LaCoSi2O7 (Cmme)

The starting structure is that of GdMnGe2O7 (Cmme), with Mn replaced by Co, Ge replaced by Si, and Gd replaced by La.

VASP relaxed the atoms and the lattice in PBE+U, with PBE PAW potentials (O, Si, Co, La), a 520 eV cutoff, Gaussian smearing of 0.05 eV, U = 3.32 eV on Co d and 3×3×5 k-points along the computed cell's own vectors. r2SCAN was run once at that geometry, with no U, from the same starting spins. The spins are collinear and spin–orbit coupling is left out, so no moment has an orbital part. An atom's moment is the part within a sphere round it, so the atoms' moments needn't add up to the cell's. In a test, such moments on V to Ni lay typically 0.2 to 0.4 μB from measured ordered moments. In a test, a search of spin orders like the one below ended with antiparallel spins for three in four known antiferromagnets, and with parallel ones for seven in eight ferromagnets.

Computing times, on virtual CPUs of a shared server
Method | k-points | Work | Runs | Total CPU time
PBE+U (VASP) | 3×3×5 | 1 cell of 22 atoms, relaxed | 12 | 6.2 h
r2SCAN (VASP) | 3×3×5 | 1 cell of 22 atoms, fixed geometry | 1 | 4.4 h
A total includes any relaxation, mostly from another method's geometry, and further runs for band edges, spin states, other properties or references, whose cells and meshes can differ.

The PBE+U formation energy is against the pure elements, each relaxed by the same method but with no U on Co. It includes the fitted corrections of Wang et al. (2021) that the Materials Project uses: −0.687 eV for each O and −1.638 eV for each Co. In a test on known compounds, such values lay typically 0.05 eV per atom from measured enthalpies, and over 0.18 in one case of ten. It doesn't show whether the crystal is stable against other compounds.

The crystal is orthorhombic (Cmme). Its 22-atom cell in JSON:
{"lattice_angstrom": [[4.0226, -7.0438, 0.0], [4.0226, 7.0438, 0.0], [0.0, 0.0, 4.5054]], "species": ["O", "O", "O", "O", "O", "O", "O", "O", "O", "O", "O", "O", "O", "O", "Si", "Si", "Si", "Si", "Co", "Co", "La", "La"], "fractional": [[0.25, 0.75, 0.3283], [0.75, 0.25, 0.6717], [0.3141, 0.0108, 0.7555], [0.1859, 0.4892, 0.7555], [0.4892, 0.1859, 0.2445], [0.0108, 0.3141, 0.2445], [0.4366, 0.5634, 0.2877], [0.0634, 0.9366, 0.2877], [0.9366, 0.0634, 0.7123], [0.5634, 0.4366, 0.7123], [0.5108, 0.8141, 0.7555], [0.9892, 0.6859, 0.7555], [0.6859, 0.9892, 0.2445], [0.8141, 0.5108, 0.2445], [0.1488, 0.8512, 0.5279], [0.3512, 0.6488, 0.5279], [0.6488, 0.3512, 0.4721], [0.8512, 0.1488, 0.4721], [0.0, 0.5, 0.0], [0.5, 0.0, 0.0], [0.75, 0.75, 0.0], [0.25, 0.25, 0.0]]}

Spin moments in μB, in the same order of atoms:
PBE+U: 0.00 0.00 0.01 −0.01 0.01 −0.01 0.00 0.00 0.00 0.00 0.01 −0.01 0.01 −0.01 0.00 0.00 0.00 0.00 1.99 −1.98 0.00 0.00
r2SCAN: 0.00 0.00 0.00 0.00 0.00 0.00 0.00 0.00 0.00 0.00 0.00 0.00 0.00 0.00 0.00 0.00 0.00 0.00 1.88 −1.88 0.00 0.00

Property | Method and value
Net spin moment of the 22-atom cell | PBE+U gives 0.00 μB, r2SCAN gives 0.00 μB
Formation energy | PBE+U gives −2.905 eV/atom
Volume | PBE+U gives 11.61 Å³ per atom

In PBE+U the state given has antiparallel spins that cancel, and a gap at the computed k-points. Its spins started with sizes of 0.6 μB on Co. The crystal was first relaxed from a start with parallel spins, and one other pattern of signs was then tried at that geometry. That lay 5 meV per atom of Co below the first state, so it was relaxed in its turn and is the one given. The first had parallel spins, with a net moment of 4.00 μB for this cell. So small a difference leaves the true order open. The same was done from high starting moments on Co, which ended 6 meV per atom higher, with up to 2.9 μB on Co. The relaxation kept the symmetry of the atoms and their starting spins. Any distortions of under 0.02 Å were then averaged out.